Relaxed structures: H2MnAsO5

One point defect at a time was put into H2MnAsO5: O vacancy (next to 1 As and 1 Mn); As-on-Mn antisite; As vacancy. The perfect cell has 36 atoms. Its lattice was held, and the atoms relaxed.

H2MnAsO5 (C2/c), spin-polarized, not the ground state, relaxed in HSE06:
{"group": "C2/c", "cell": {"a": 6.98, "b": 7.919, "c": 7.528, "beta": 111.0}, "sites": [["As", "4e", 0, 0.4334, 0.25], ["H", "8f", 0.0841, 0.0321, 0.702], ["Mn", "4c", 0.25, 0.25, 0], ["O", "4e", 0, 0.106, 0.75], ["O", "8f", 0.0335, 0.3119, 0.0815], ["O", "8f", 0.2134, 0.448, 0.8464]]}

H2MnAsO5 (C2/c), spin-polarized, not the ground state, relaxed in r2SCAN:
{"group": "C2/c", "cell": {"a": 6.992, "b": 7.894, "c": 7.48, "beta": 111.7}, "sites": [["As", "4e", 0, 0.4307, 0.25], ["H", "8f", 0.0827, 0.0322, 0.7002], ["Mn", "4c", 0.25, 0.25, 0], ["O", "4e", 0, 0.1066, 0.75], ["O", "8f", 0.0292, 0.309, 0.0774], ["O", "8f", 0.2153, 0.4499, 0.8467]]}

H2MnAsO5 (C2/c), spin-polarized, not the ground state, relaxed in r2SCAN+rVV10:
{"group": "C2/c", "cell": {"a": 6.959, "b": 7.857, "c": 7.427, "beta": 112.23}, "sites": [["As", "4e", 0, 0.4285, 0.25], ["H", "8f", 0.0826, 0.0314, 0.6992], ["Mn", "4c", 0.25, 0.25, 0], ["O", "4e", 0, 0.1062, 0.75], ["O", "8f", 0.0254, 0.3073, 0.0739], ["O", "8f", 0.2169, 0.451, 0.8468]]}

A neutral O vacancy (next to 1 As and 1 Mn) in H2MnAsO5 (C2/c), 36-atom cell, spin-polarized, not the ground state, relaxed in HSE06:
35
Lattice="-6.9803 0 -0.0288 0 -7.9189 0 0.7638 3.9595 7.0318" pbc="T T T"
O -3.451 -6.467 0.557
O -0.004 -2.455 0.567
O -1.916 -4.37 1.087
O -5.412 -0.438 1.073
H 0.031 0.236 1.413
H -3.435 -3.655 1.563
As -0.652 -3.455 1.735
As -4.188 0.519 1.722
O -0.693 0.821 1.74
O -4.136 -3.069 1.94
H -1.396 0.234 2.089
H -4.884 -3.665 2.197
O -6.407 -4.395 2.393
O -2.998 -0.435 2.475
O -1.3 -2.482 2.94
O -4.862 1.472 2.919
Mn -3.036 -1.976 3.525
Mn 0.374 1.936 3.522
O -1.377 -5.431 4.063
O -3.26 -3.471 4.613
O 0.232 0.394 4.57
H -4.829 -4.2 4.92
H -1.352 -0.267 4.878
As -5.446 -0.649 5.096
O -5.54 -4.787 5.248
O -2.115 -0.825 5.179
As -2.035 -4.477 5.265
H -2.815 -0.219 5.545
H -6.273 -4.211 5.578
O -0.797 -3.545 5.927
O -4.33 0.407 5.944
O -6.259 -1.449 6.398
O -2.759 2.499 6.434
Mn -4.511 1.963 6.948
Mn -0.944 -1.969 7.021

A neutral O vacancy (next to 1 As and 1 Mn) in H2MnAsO5 (C2/c), 36-atom cell, spin-polarized, not the ground state, relaxed in PBEsol:
35
Lattice="-6.8976 0 -0.0203 0 -7.9526 0 0.7467 3.9763 6.9618" pbc="T T T"
Mn -1.701 -5.95 0.042
O -3.462 -6.474 0.533
O -0.013 -2.499 0.489
O -1.933 -4.392 1.133
O -5.409 -0.476 1.061
H 0.047 0.244 1.384
H -3.277 -3.639 1.61
As -0.587 -3.498 1.726
As -4.155 0.483 1.702
O -0.694 0.843 1.723
O -3.996 -3.027 2.011
H -1.421 0.238 2.063
O -6.213 -4.463 2.333
H -4.771 -3.637 2.261
O -2.895 -0.472 2.383
O -1.17 -2.513 2.968
O -4.808 1.365 2.992
Mn -2.97 -1.983 3.48
Mn 0.355 1.939 3.491
O -1.377 -5.383 3.954
O -3.274 -3.447 4.608
O 0.093 0.439 4.573
H -1.384 -0.289 4.761
H -4.743 -4.206 4.875
O -2.184 -0.869 5.029
As -5.463 -0.647 5.024
O -5.473 -4.815 5.197
As -2.012 -4.462 5.22
H -2.922 -0.245 5.414
H -6.225 -4.228 5.542
O -4.263 0.404 5.845
O -0.747 -3.537 5.894
O 0.677 -1.399 6.441
O -2.714 2.508 6.399
Mn -4.472 1.964 6.834

A neutral O vacancy (next to 1 As and 1 Mn) in H2MnAsO5 (C2/c), 36-atom cell, spin-polarized, not the ground state, relaxed in r2SCAN:
35
Lattice="-6.992 0 0.0031 0 -7.894 0 0.7333 3.947 6.9494" pbc="T T T"
O -3.487 -6.423 0.533
O -0.024 -2.432 0.523
O -1.945 -4.336 1.082
O -5.441 -0.428 1.091
H 0.013 0.239 1.385
H -3.448 -3.624 1.541
As -0.661 -3.423 1.716
As -4.207 0.54 1.72
O -0.709 0.826 1.723
O -4.156 -3.039 1.922
H -1.409 0.236 2.084
H -4.898 -3.645 2.194
O -6.416 -4.37 2.39
O -2.999 -0.414 2.458
O -1.29 -2.45 2.935
O -4.865 1.493 2.936
Mn -3.061 -1.968 3.497
Mn 0.36 1.93 3.482
O -1.415 -5.439 4
O 0.205 0.378 4.518
O -3.302 -3.48 4.574
H -1.377 -0.274 4.819
H -4.86 -4.195 4.873
O -2.135 -0.837 5.136
As -5.48 -0.679 5.065
O -5.571 -4.784 5.213
As -2.064 -4.485 5.217
H -2.839 -0.229 5.508
H -6.301 -4.204 5.555
O -0.815 -3.546 5.866
O -4.347 0.378 5.904
O -6.288 -1.455 6.393
O -2.772 2.467 6.407
Mn -0.987 -1.959 6.946
Mn -4.544 1.947 6.896

A neutral O vacancy (next to 1 As and 1 Mn) in H2MnAsO5 (C2/c), 36-atom cell, spin-polarized, not the ground state, relaxed in r2SCAN+rVV10:
35
Lattice="-6.9588 0 0.0317 0 -7.857 0 0.7012 3.9285 6.8715" pbc="T T T"
O -3.492 -6.38 0.512
O -0.044 -2.412 0.491
O -1.959 -4.305 1.077
O -5.434 -0.421 1.106
H 0.005 0.235 1.362
H -3.442 -3.604 1.527
As -0.67 -3.392 1.699
As -4.196 0.554 1.715
O -0.716 0.822 1.708
O -4.153 -3.018 1.912
H -1.415 0.23 2.075
H -4.893 -3.629 2.192
O -6.389 -4.342 2.392
O -2.984 -0.404 2.438
O -1.282 -2.423 2.928
O -4.835 1.503 2.943
Mn 0.346 1.919 3.443
Mn -3.069 -1.954 3.475
O -1.44 -5.435 3.948
O -3.317 -3.473 4.536
O 0.187 0.357 4.462
H -4.855 -4.173 4.832
H -1.376 -0.271 4.766
As -5.467 -0.701 5.033
O -2.137 -0.832 5.092
O -5.566 -4.761 5.178
As -2.076 -4.48 5.17
H -6.295 -4.181 5.526
H -2.842 -0.222 5.47
O -0.826 -3.537 5.806
O -4.334 0.362 5.864
O -6.269 -1.458 6.376
O -2.772 2.446 6.375
Mn -4.55 1.933 6.845
Mn -1.015 -1.947 6.871

A neutral As-on-Mn antisite in H2MnAsO5 (C2/c), 36-atom cell, spin-polarized, not the ground state, relaxed in HSE06:
{"group": "P-1", "cell": {"a": 6.98, "b": 7.919, "c": 8.106, "alpha": 119.24, "beta": 95.61, "gamma": 90.0}, "sites": [["As", "1b", 0, 0, 0.5], ["As", "2i", 0.1267, 0.547, 0.2413], ["As", "2i", 0.3863, 0.9414, 0.7511], ["H", "2i", 0.0075, 0.0723, 0.2071], ["H", "2i", 0.2284, 0.1229, 0.3009], ["H", "2i", 0.2665, 0.3902, 0.7071], ["H", "2i", 0.4834, 0.4364, 0.8028], ["Mn", "1h", 0.5, 0.5, 0.5], ["Mn", "2i", 0.2458, 0.7504, 0.9952], ["O", "2i", 0.017, 0.3339, 0.0767], ["O", "2i", 0.0459, 0.2948, 0.67], ["O", "2i", 0.1199, 0.0238, 0.2535], ["O", "2i", 0.212, 0.8713, 0.8405], ["O", "2i", 0.246, 0.5291, 0.4209], ["O", "2i", 0.2794, 0.981, 0.5808], ["O", "2i", 0.2859, 0.6214, 0.1427], ["O", "2i", 0.3777, 0.4848, 0.7508], ["O", "2i", 0.4486, 0.2272, 0.3391], ["O", "2i", 0.499, 0.1473, 0.9253]]}

A neutral As-on-Mn antisite in H2MnAsO5 (C2/c), 36-atom cell, spin-polarized, not the ground state, relaxed in PBEsol:
{"group": "P-1", "cell": {"a": 6.898, "b": 7.953, "c": 8.052, "alpha": 119.59, "beta": 95.47, "gamma": 90.0}, "sites": [["As", "1b", 0, 0, 0.5], ["As", "2i", 0.1268, 0.5485, 0.2405], ["As", "2i", 0.3875, 0.9394, 0.7505], ["H", "2i", 0.002, 0.0706, 0.2077], ["H", "2i", 0.2324, 0.1221, 0.3031], ["H", "2i", 0.2633, 0.3929, 0.7075], ["H", "2i", 0.4882, 0.4393, 0.8046], ["Mn", "1h", 0.5, 0.5, 0.5], ["Mn", "2i", 0.2457, 0.7506, 0.9947], ["O", "2i", 0.0201, 0.331, 0.0697], ["O", "2i", 0.0536, 0.2956, 0.6734], ["O", "2i", 0.1194, 0.0205, 0.2546], ["O", "2i", 0.2048, 0.8683, 0.8373], ["O", "2i", 0.2439, 0.5359, 0.4285], ["O", "2i", 0.2855, 0.9784, 0.575], ["O", "2i", 0.2935, 0.6246, 0.1442], ["O", "2i", 0.379, 0.4891, 0.7515], ["O", "2i", 0.4394, 0.2283, 0.3373], ["O", "2i", 0.4969, 0.1486, 0.9335]]}

A neutral As-on-Mn antisite in H2MnAsO5 (C2/c), 36-atom cell, spin-polarized, not the ground state, relaxed in r2SCAN:
{"group": "P-1", "cell": {"a": 6.992, "b": 7.894, "c": 8.026, "alpha": 119.46, "beta": 95.22, "gamma": 90.0}, "sites": [["As", "1b", 0, 0, 0.5], ["As", "2i", 0.1262, 0.5445, 0.2416], ["As", "2i", 0.3867, 0.9443, 0.7504], ["H", "2i", 0.0077, 0.0707, 0.2047], ["H", "2i", 0.2285, 0.1236, 0.3014], ["H", "2i", 0.2687, 0.3892, 0.7058], ["H", "2i", 0.4843, 0.4374, 0.8049], ["Mn", "1h", 0.5, 0.5, 0.5], ["Mn", "2i", 0.2454, 0.7509, 0.9949], ["O", "2i", 0.0195, 0.328, 0.0744], ["O", "2i", 0.0486, 0.2969, 0.6704], ["O", "2i", 0.1208, 0.0224, 0.2514], ["O", "2i", 0.2107, 0.8743, 0.8406], ["O", "2i", 0.2438, 0.5306, 0.4264], ["O", "2i", 0.2829, 0.9819, 0.5758], ["O", "2i", 0.2862, 0.6192, 0.1416], ["O", "2i", 0.3794, 0.4851, 0.7506], ["O", "2i", 0.4463, 0.2258, 0.338], ["O", "2i", 0.497, 0.1522, 0.9289]]}

A neutral As-on-Mn antisite in H2MnAsO5 (C2/c), 36-atom cell, spin-polarized, not the ground state, relaxed in r2SCAN+rVV10:
{"group": "P-1", "cell": {"a": 6.959, "b": 7.857, "c": 7.946, "alpha": 119.63, "beta": 94.84, "gamma": 90.0}, "sites": [["As", "1b", 0, 0, 0.5], ["As", "2i", 0.126, 0.5424, 0.2418], ["As", "2i", 0.3871, 0.9467, 0.7497], ["H", "2i", 0.0073, 0.0706, 0.2035], ["H", "2i", 0.2294, 0.1247, 0.302], ["H", "2i", 0.2696, 0.3878, 0.705], ["H", "2i", 0.4859, 0.4376, 0.8064], ["Mn", "1h", 0.5, 0.5, 0.5], ["Mn", "2i", 0.2452, 0.751, 0.9946], ["O", "2i", 0.0214, 0.3243, 0.0718], ["O", "2i", 0.0505, 0.2981, 0.6704], ["O", "2i", 0.1212, 0.0225, 0.2508], ["O", "2i", 0.2097, 0.8756, 0.8401], ["O", "2i", 0.2417, 0.5311, 0.4301], ["O", "2i", 0.2859, 0.9832, 0.5722], ["O", "2i", 0.287, 0.618, 0.1412], ["O", "2i", 0.3805, 0.4847, 0.7507], ["O", "2i", 0.4446, 0.2246, 0.3384], ["O", "2i", 0.4952, 0.1557, 0.9319]]}

A neutral As vacancy in H2MnAsO5 (C2/c), 36-atom cell, spin-polarized, not the ground state, relaxed in HSE06 (doubtful):
{"group": "C2", "cell": {"a": 14.146, "b": 7.919, "c": 6.98, "beta": 96.44}, "sites": [["As", "2a", 0, 0.8034, 0], ["As", "4c", 0.2487, 0.4388, 0.7512], ["H", "4c", 0.0184, 0.353, 0.1101], ["H", "4c", 0.0247, 0.8389, 0.6109], ["H", "4c", 0.196, 0.4182, 0.167], ["H", "4c", 0.245, 0.3996, 0.3907], ["Mn", "4c", 0.1136, 0.6123, 0.3906], ["Mn", "4c", 0.1237, 0.1287, 0.8789], ["O", "2a", 0, 0.2789, 0], ["O", "2b", 0, 0.7643, 0.5], ["O", "4c", 0.0338, 0.4558, 0.3717], ["O", "4c", 0.0508, 0.9205, 0.8365], ["O", "4c", 0.0809, 0.6819, 0.13], ["O", "4c", 0.1084, 0.1632, 0.6352], ["O", "4c", 0.1653, 0.5708, 0.6393], ["O", "4c", 0.1664, 0.0608, 0.1356], ["O", "4c", 0.2005, 0.3282, 0.9247], ["O", "4c", 0.206, 0.821, 0.4176], ["O", "4c", 0.2125, 0.4794, 0.289]]}

A neutral As vacancy in H2MnAsO5 (C2/c), 36-atom cell, spin-polarized, not the ground state, relaxed in PBEsol:
{"group": "C2", "cell": {"a": 14.004, "b": 7.953, "c": 6.898, "beta": 96.29}, "sites": [["As", "2a", 0, 0.8152, 0], ["As", "4c", 0.2497, 0.4375, 0.7498], ["H", "4c", 0.0234, 0.3497, 0.1237], ["H", "4c", 0.0279, 0.8199, 0.6085], ["H", "4c", 0.2065, 0.4168, 0.1486], ["H", "4c", 0.2461, 0.9022, 0.6152], ["Mn", "4c", 0.1135, 0.146, 0.8794], ["Mn", "4c", 0.1172, 0.5995, 0.3667], ["O", "2a", 0, 0.2698, 0], ["O", "2b", 0, 0.7417, 0.5], ["O", "4c", 0.0417, 0.4441, 0.3048], ["O", "4c", 0.0468, 0.9321, 0.8249], ["O", "4c", 0.0916, 0.7007, 0.1176], ["O", "4c", 0.1107, 0.1713, 0.6501], ["O", "4c", 0.162, 0.5585, 0.622], ["O", "4c", 0.1664, 0.0652, 0.1311], ["O", "4c", 0.1962, 0.3365, 0.9321], ["O", "4c", 0.203, 0.8189, 0.4214], ["O", "4c", 0.2228, 0.4822, 0.2754]]}

A neutral As vacancy in H2MnAsO5 (C2/c), 36-atom cell, spin-polarized, not the ground state, relaxed in r2SCAN:
{"group": "C2", "cell": {"a": 13.976, "b": 7.894, "c": 6.992, "beta": 96.0}, "sites": [["As", "2a", 0, 0.8028, 0], ["As", "4c", 0.2495, 0.4413, 0.7531], ["H", "4c", 0.0202, 0.3533, 0.1102], ["H", "4c", 0.0256, 0.8344, 0.6101], ["H", "4c", 0.1997, 0.4162, 0.1651], ["H", "4c", 0.2493, 0.4006, 0.3891], ["Mn", "4c", 0.1142, 0.6094, 0.3864], ["Mn", "4c", 0.1193, 0.1347, 0.8739], ["O", "2a", 0, 0.2786, 0], ["O", "2b", 0, 0.7587, 0.5], ["O", "4c", 0.0362, 0.4497, 0.3634], ["O", "4c", 0.0489, 0.9212, 0.832], ["O", "4c", 0.0836, 0.68, 0.1246], ["O", "4c", 0.1124, 0.1613, 0.6406], ["O", "4c", 0.1655, 0.0624, 0.1276], ["O", "4c", 0.1658, 0.5735, 0.6372], ["O", "4c", 0.1977, 0.3329, 0.9264], ["O", "4c", 0.2021, 0.8241, 0.4146], ["O", "4c", 0.2167, 0.4794, 0.2863]]}

A neutral As vacancy in H2MnAsO5 (C2/c), 36-atom cell, spin-polarized, not the ground state, relaxed in r2SCAN+rVV10:
{"group": "C2", "cell": {"a": 13.814, "b": 7.857, "c": 6.959, "beta": 95.57}, "sites": [["As", "2a", 0, 0.8013, 0], ["As", "4c", 0.2491, 0.9427, 0.2466], ["H", "4c", 0.0206, 0.3556, 0.1108], ["H", "4c", 0.0259, 0.8334, 0.6109], ["H", "4c", 0.2013, 0.4154, 0.1636], ["H", "4c", 0.2485, 0.9001, 0.6117], ["Mn", "4c", 0.1144, 0.6088, 0.387], ["Mn", "4c", 0.1191, 0.1355, 0.8723], ["O", "2a", 0, 0.2807, 0], ["O", "2b", 0, 0.757, 0.5], ["O", "4c", 0.0366, 0.4462, 0.3647], ["O", "4c", 0.0494, 0.9197, 0.8297], ["O", "4c", 0.0844, 0.6774, 0.1235], ["O", "4c", 0.1119, 0.1652, 0.6378], ["O", "4c", 0.1625, 0.0636, 0.1289], ["O", "4c", 0.1657, 0.5745, 0.6393], ["O", "4c", 0.1992, 0.3326, 0.928], ["O", "4c", 0.2004, 0.8248, 0.4159], ["O", "4c", 0.2187, 0.4796, 0.2852]]}
